Relaxed structures: Mg2CuGeO4

In Mg2CuGeO4, every Mg atom was replaced by Zn or Cd. Each began in the structure of Mg2CuGeO4, and the atoms and the lattice relaxed within its symmetry.

Mg2CuGeO4 (Cm), relaxed in PBE (VASP):
{"group": "Cm", "cell": {"a": 4.298, "b": 4.198, "c": 9.687, "beta": 102.28}, "sites": [["Cu", "2a", 0.3255, 0, 0.7693], ["Ge", "2a", 0.1421, 0, 0.497], ["Mg", "2a", 0.0542, 0.5, 0.2484], ["Mg", "2a", 0.439, 0.5, 0.0055], ["O", "2a", 0.0698, 0, 0.274], ["O", "2a", 0.1816, 0.5, 0.4646], ["O", "2a", 0.3345, 0.5, 0.7893], ["O", "2a", 0.4532, 0, 0.0349]]}

Mg2CuGeO4 (Cm), relaxed in r2SCAN (VASP):
{"group": "Cm", "cell": {"a": 4.265, "b": 4.135, "c": 9.532, "beta": 102.36}, "sites": [["Cu", "2a", 0.3258, 0, 0.769], ["Ge", "2a", 0.1374, 0, 0.4984], ["Mg", "2a", 0.0545, 0.5, 0.2483], ["Mg", "2a", 0.4399, 0.5, 0.0058], ["O", "2a", 0.0707, 0, 0.2745], ["O", "2a", 0.1836, 0.5, 0.464], ["O", "2a", 0.3346, 0.5, 0.789], ["O", "2a", 0.4535, 0, 0.034]]}

Mg2CuGeO4 (Cm), relaxed in PBEsol (SIESTA):
{"group": "Cm", "cell": {"a": 4.251, "b": 4.197, "c": 9.439, "beta": 102.33}, "sites": [["Cu", "2a", 0.3294, 0, 0.7748], ["Ge", "2a", 0.1502, 0, 0.5039], ["Mg", "2a", 0.0544, 0.5, 0.2482], ["Mg", "2a", 0.4405, 0.5, 0.0069], ["O", "2a", 0.0656, 0, 0.2678], ["O", "2a", 0.1752, 0.5, 0.4678], ["O", "2a", 0.3341, 0.5, 0.7858], ["O", "2a", 0.4505, 0, 0.0278]]}

Zn2CuGeO4 (started in R3m), unstable to distortion according to a learned potential, relaxed in r2SCAN (VASP):
{"group": "Cm", "cell": {"a": 5.805, "b": 3.343, "c": 10.156, "beta": 100.96}, "sites": [["Cu", "2a", 0.1701, 0.5, 0.2533], ["Ge", "2a", 0.2533, 0.5, 0.5], ["O", "2a", 0.0732, 0.5, 0.9564], ["O", "2a", 0.0908, 0, 0.5136], ["O", "2a", 0.319, 0.5, 0.6972], ["O", "2a", 0.3249, 0, 0.2164], ["Zn", "2a", 0.0071, 0.5, 0.7602], ["Zn", "2a", 0.2617, 0, 0.0199]]}

Zn2CuGeO4 (started in R3m), unstable to distortion according to a learned potential, relaxed in PBEsol (SIESTA):
{"group": "Cm", "cell": {"a": 5.824, "b": 3.358, "c": 10.053, "beta": 101.14}, "sites": [["Cu", "2a", 0.1693, 0.5, 0.2472], ["Ge", "2a", 0.2527, 0.5, 0.4986], ["O", "2a", 0.0735, 0.5, 0.9595], ["O", "2a", 0.0896, 0, 0.5099], ["O", "2a", 0.3205, 0.5, 0.7016], ["O", "2a", 0.3271, 0, 0.2201], ["Zn", "2a", 0.0069, 0.5, 0.7604], ["Zn", "2a", 0.2604, 0, 0.0196]]}

Cd2CuGeO4 (Cm), unstable to distortion according to a learned potential, relaxed in r2SCAN (VASP):
{"group": "Cm", "cell": {"a": 6.178, "b": 3.462, "c": 10.663, "beta": 100.58}, "sites": [["Cd", "2a", 0.0626, 0.5, 0.7592], ["Cd", "2a", 0.4735, 0.5, 0.0505], ["Cu", "2a", 0.2661, 0.5, 0.2657], ["Ge", "2a", 0.3058, 0.5, 0.4942], ["O", "2a", 0.122, 0.5, 0.9616], ["O", "2a", 0.1391, 0, 0.5012], ["O", "2a", 0.2684, 0, 0.2129], ["O", "2a", 0.3624, 0.5, 0.6714]]}

Cd2CuGeO4 (Cm), unstable to distortion according to a learned potential, relaxed in PBEsol (SIESTA):
{"group": "Cm", "cell": {"a": 6.137, "b": 3.497, "c": 10.586, "beta": 101.33}, "sites": [["Cd", "2a", 0.0221, 0, 0.9506], ["Cd", "2a", 0.4396, 0, 0.2405], ["Cu", "2a", 0.2392, 0, 0.7397], ["Ge", "2a", 0.1963, 0, 0.507], ["O", "2a", 0.1371, 0, 0.3238], ["O", "2a", 0.2257, 0.5, 0.7854], ["O", "2a", 0.3634, 0.5, 0.5002], ["O", "2a", 0.3766, 0, 0.036]]}

Cd2CuGeO4 (Cm), held on the lattice of Mg2CuGeO4, relaxed in PBE (VASP) (doubtful: a control may not isolate what it is meant to, or may not be quite as described):
{"group": "Cm", "cell": {"a": 4.298, "b": 4.198, "c": 9.693, "beta": 102.31}, "sites": [["Cd", "2a", 0.0811, 0, 0.9514], ["Cd", "2a", 0.3461, 0, 0.2348], ["Cu", "2a", 0.0464, 0.5, 0.7768], ["Ge", "2a", 0.4178, 0.5, 0.5146], ["O", "2a", 0.0806, 0, 0.6938], ["O", "2a", 0.1222, 0.5, 0.0692], ["O", "2a", 0.4145, 0.5, 0.3337], ["O", "2a", 0.4913, 0, 0.5087]]}

Cd2CuGeO4 (Cm), held on the lattice of Mg2CuGeO4, relaxed in r2SCAN (VASP) (doubtful: a control may not isolate what it is meant to, or may not be quite as described):
{"group": "Cm", "cell": {"a": 4.264, "b": 4.135, "c": 9.532, "beta": 102.34}, "sites": [["Cd", "2a", 0.086, 0, 0.9502], ["Cd", "2a", 0.3415, 0, 0.2333], ["Cu", "2a", 0.0495, 0.5, 0.777], ["Ge", "2a", 0.4103, 0.5, 0.5148], ["O", "2a", 0.0823, 0, 0.6931], ["O", "2a", 0.1312, 0.5, 0.0712], ["O", "2a", 0.413, 0.5, 0.3344], ["O", "2a", 0.4861, 0, 0.5091]]}

Cd2CuGeO4 (Cm), held on the lattice of Mg2CuGeO4, relaxed in PBEsol (SIESTA) (doubtful: a control may not isolate what it is meant to, or may not be quite as described):
{"group": "Cm", "cell": {"a": 4.251, "b": 4.197, "c": 9.439, "beta": 102.32}, "sites": [["Cd", "2a", 0.0816, 0, 0.9528], ["Cd", "2a", 0.3505, 0, 0.2352], ["Cu", "2a", 0.0472, 0.5, 0.7765], ["Ge", "2a", 0.4211, 0.5, 0.5152], ["O", "2a", 0.0769, 0, 0.7009], ["O", "2a", 0.1279, 0.5, 0.0655], ["O", "2a", 0.4106, 0.5, 0.3281], ["O", "2a", 0.4841, 0, 0.5089]]}
